Monoclinic Gd2OTe2 from first principles

The starting structure is that of Gd2OS2 (P21/c), with S replaced by Te.

Method
VASP relaxed the atoms and the lattice in PBE+U, with PBE PAW potentials (O, Te, Gd), a 520 eV cutoff, Gaussian smearing of 0.05 eV, U = 6 eV on Gd f and 3×3×3 k-points along the computed cell's own vectors. The spins are collinear and spin–orbit coupling is left out, so no moment has an orbital part. An atom's moment is the part within a sphere round it, so the atoms' moments needn't add up to the cell's. In a test, a search of spin orders like the one below ended with antiparallel spins for three in four known antiferromagnets, and with parallel ones for seven in eight ferromagnets.

Computing times, on virtual CPUs of a shared Intel Xeon server
Method | k-points | Work | Runs | Total CPU time
PBE+U (VASP) | 3×3×3 | 1 cell of 20 atoms, relaxed | 9 | 63 h
A total includes any relaxation, mostly from another method's geometry, and further runs for band edges, spin states, other properties or references, whose cells and meshes can differ.

The PBE+U formation energy is against the pure elements, each relaxed by the same method. It includes the fitted corrections of Wang et al. (2021) that the Materials Project uses: −0.687 eV for each O and −0.422 eV for each Te. In a test on known compounds, such values lay typically 0.05 eV per atom from measured enthalpies, and over 0.18 in one case of ten. It doesn't show whether the crystal is stable against other compounds.

Results
Property | Method and value
Net spin moment of the 20-atom cell | PBE+U gives 0.00 μB
Formation energy | PBE+U gives −2.372 eV/atom
Volume | PBE+U gives 26.04 Å³ per atom

In PBE+U the state given has antiparallel spins that cancel, and a gap at the computed k-points. Its spins started with sizes of 7 μB on Gd. The crystal was first relaxed from a start with parallel spins, and two other patterns of signs were then tried at that geometry. The lower lay 2 meV per atom of Gd below the first state, so it was relaxed in its turn and is the one given. The first had parallel spins, with a net moment of 56.00 μB for this cell. So small a difference leaves the true order open. The relaxation kept the symmetry of the atoms and their starting spins. Any distortions of under 0.02 Å were then averaged out.

Structure
The crystal is monoclinic (P21/c). Its 20-atom cell in extended XYZ format, in Å:
20
Lattice="9.2323 0 -0.1967 0 7.5632 0 -1.387 0 7.489" pbc="T T T"
O 4.717 0.565 4.71
O 2.434 4.347 6.327
O 5.411 3.216 0.966
O 3.128 6.998 2.582
Te 5.544 4.571 4.262
Te 1.607 0.79 6.775
Te -0.076 5.927 3.965
Te 7.922 1.636 3.327
Te 6.238 6.773 0.517
Te 0.617 5.418 0.221
Te 7.228 2.145 7.071
Te 2.301 2.992 3.03
Gd 7.428 4.115 1.667
Gd 0.417 3.448 5.626
Gd 3.81 4.964 1.038
Gd 3.116 6.381 4.783
Gd 6.735 7.23 5.411
Gd 1.111 0.333 1.881
Gd 4.035 2.599 6.254
Gd 4.729 1.183 2.51

Spin moments in μB, in the same order of atoms:
PBE+U: −0.01 0.01 0.01 −0.01 0.01 −0.01 −0.01 −0.01 −0.01 0.01 0.01 0.01 6.88 6.88 −6.86 6.86 −6.88 −6.88 −6.86 6.86